Relaxed structures: TiW

Films of TiW with (110) faces were cut to different thicknesses. Each has the bulk's composition, and bare surfaces. Indices refer to the conventional cell of the ordered crystal (Cmme). On the cubic axes of the simpler crystal in which Ti and W aren't told apart, (110) is of the type {211}. The in-plane lattice was held at the bulk's, and all atoms relaxed.

The (110) surface of TiW (Cmme), 3.9 Å film, relaxed in r2SCAN (VASP):
6
Lattice="9.1096 0 0 0 2.7781 0 0 0 15.571" pbc="T T F"
W 8.029 0.199 6.642
Ti 3.274 2.748 6.677
W 1.079 1.931 7.785
Ti 5.866 1.931 7.785
W 8.029 0.886 8.929
Ti 3.274 1.114 8.894

The (110) surface of TiW (Cmme), 3.9 Å film, relaxed in PBEsol (VASP):
6
Lattice="9.0452 0 0 0 2.7514 0 0 0 15.571" pbc="T T F"
W 7.961 0.178 6.644
Ti 3.271 2.72 6.692
W 1.074 1.913 7.785
Ti 5.804 1.913 7.785
W 7.961 0.896 8.927
Ti 3.271 1.106 8.879

The (110) surface of TiW (Cmme), 5.1 Å film, relaxed in r2SCAN (VASP):
8
Lattice="9.1096 0 0 0 2.7781 0 0 0 16.8565" pbc="T T F"
Ti 3.302 0.318 6.55
W 7.991 0.261 6.703
Ti 5.749 1.781 7.763
W 1.138 2.002 7.773
W 7.971 0.966 9.083
Ti 3.36 1.187 9.093
W 1.119 2.707 10.153
Ti 5.808 2.65 10.306

The (110) surface of TiW (Cmme), 5.1 Å film, relaxed in PBEsol (VASP):
8
Lattice="9.0452 0 0 0 2.7514 0 0 0 16.8565" pbc="T T F"
Ti 3.314 0.313 6.593
W 7.935 0.257 6.711
Ti 5.704 1.784 7.783
W 1.133 1.98 7.769
W 7.912 0.96 9.088
Ti 3.341 1.156 9.074
W 1.11 2.682 10.146
Ti 5.731 2.627 10.264

The (110) surface of TiW (Cmme), 6.4 Å film, relaxed in r2SCAN (VASP):
10
Lattice="9.1096 0 0 0 2.7781 0 0 0 18.142" pbc="T T F"
Ti 3.19 0.214 6.555
W 8.028 0.213 6.656
Ti 5.809 1.867 7.702
W 1.142 1.959 7.787
Ti 3.433 1.037 9.071
W 8 1.037 9.071
W 1.142 0.115 10.355
Ti 5.809 0.207 10.44
W 8.028 1.861 11.486
Ti 3.19 1.86 11.587

The (110) surface of TiW (Cmme), 6.4 Å film, relaxed in PBEsol (VASP):
10
Lattice="9.0452 0 0 0 2.7514 0 0 0 18.142" pbc="T T F"
Ti 3.208 0.202 6.604
W 7.962 0.195 6.671
Ti 5.745 1.855 7.719
W 1.135 1.938 7.797
Ti 3.4 1.027 9.071
W 7.933 1.027 9.071
W 1.135 0.116 10.345
Ti 5.745 0.199 10.423
Ti 3.208 1.852 11.538
W 7.962 1.859 11.471

The (110) surface of TiW (Cmme), 7.7 Å film, relaxed in r2SCAN (VASP):
12
Lattice="9.1096 0 0 0 2.7781 0 0 0 19.4275" pbc="T T F"
Ti 3.225 0.089 6.569
W 7.976 0.216 6.678
Ti 5.801 1.815 7.71
W 1.102 1.959 7.766
Ti 3.351 1.18 8.964
W 7.99 1.015 9.071
W 1.119 0.165 10.356
Ti 5.759 2.778 10.463
W 8.008 1.998 11.662
Ti 3.308 2.143 11.717
W 1.134 0.963 12.749
Ti 5.885 1.091 12.859

The (110) surface of TiW (Cmme), 7.7 Å film, relaxed in PBEsol (VASP):
12
Lattice="9.0452 0 0 0 2.7514 0 0 0 19.4275" pbc="T T F"
Ti 3.238 0.066 6.619
W 7.912 0.198 6.695
Ti 5.753 1.828 7.751
W 1.095 1.937 7.779
Ti 3.332 1.152 8.967
W 7.93 1.013 9.084
W 1.115 0.155 10.343
Ti 5.713 0.016 10.461
W 7.95 1.982 11.649
Ti 3.292 2.092 11.676
W 1.134 0.97 12.732
Ti 5.807 1.102 12.808
